Relaxed structures: RhIn3

Hydrostatic pressure was applied to RhIn3. The atoms and the lattice relaxed at each pressure.

RhIn3 (P42/mnm), at 2 GPa, relaxed in r2SCAN (VASP):
{"group": "P4_2/mnm", "cell": {"a": 6.999, "c": 7.113}, "sites": [["In", "4c", 0, 0.5, 0], ["In", "8j", 0.1508, 0.8492, 0.2448], ["Rh", "4f", 0.1547, 0.1547, 0]]}

RhIn3 (P42/mnm), at 2 GPa, relaxed in PBEsol (Quantum ESPRESSO):
{"group": "P4_2/mnm", "cell": {"a": 6.94, "c": 7.035}, "sites": [["In", "4c", 0, 0.5, 0], ["In", "8j", 0.1515, 0.8485, 0.2462], ["Rh", "4f", 0.1526, 0.1526, 0]]}

RhIn3 (P42/mnm), at 4 GPa, relaxed in r2SCAN (VASP):
{"group": "P4_2/mnm", "cell": {"a": 6.964, "c": 7.044}, "sites": [["In", "4c", 0, 0.5, 0], ["In", "8j", 0.1506, 0.8494, 0.2463], ["Rh", "4f", 0.1537, 0.1537, 0]]}

RhIn3 (P42/mnm), at 4 GPa, relaxed in PBEsol (Quantum ESPRESSO):
{"group": "P4_2/mnm", "cell": {"a": 6.906, "c": 6.972}, "sites": [["In", "4c", 0, 0.5, 0], ["In", "8j", 0.1513, 0.8487, 0.2475], ["Rh", "4f", 0.1518, 0.1518, 0]]}

RhIn3 (P42/mnm), at 6 GPa, relaxed in r2SCAN (VASP):
{"group": "P4_2/mnm", "cell": {"a": 6.932, "c": 6.982}, "sites": [["In", "4c", 0, 0.5, 0], ["In", "8j", 0.1503, 0.8497, 0.2478], ["Rh", "4f", 0.1528, 0.1528, 0]]}

RhIn3 (P42/mnm), at 6 GPa, relaxed in PBEsol (Quantum ESPRESSO):
{"group": "P4_2/mnm", "cell": {"a": 6.875, "c": 6.916}, "sites": [["In", "4c", 0, 0.5, 0], ["In", "8j", 0.1511, 0.8489, 0.2487], ["Rh", "4f", 0.1511, 0.1511, 0]]}

RhIn3 (P42/mnm), at 8 GPa, relaxed in r2SCAN (VASP):
{"group": "P4_2/mnm", "cell": {"a": 6.903, "c": 6.925}, "sites": [["In", "4c", 0, 0.5, 0], ["In", "8j", 0.15, 0.85, 0.2492], ["Rh", "4f", 0.152, 0.152, 0]]}

RhIn3 (P42/mnm), at 8 GPa, relaxed in PBEsol (Quantum ESPRESSO):
{"group": "P4_2/mnm", "cell": {"a": 6.846, "c": 6.863}, "sites": [["In", "4c", 0, 0.5, 0], ["In", "8j", 0.1508, 0.8492, 0.2498], ["Rh", "4f", 0.1505, 0.1505, 0]]}
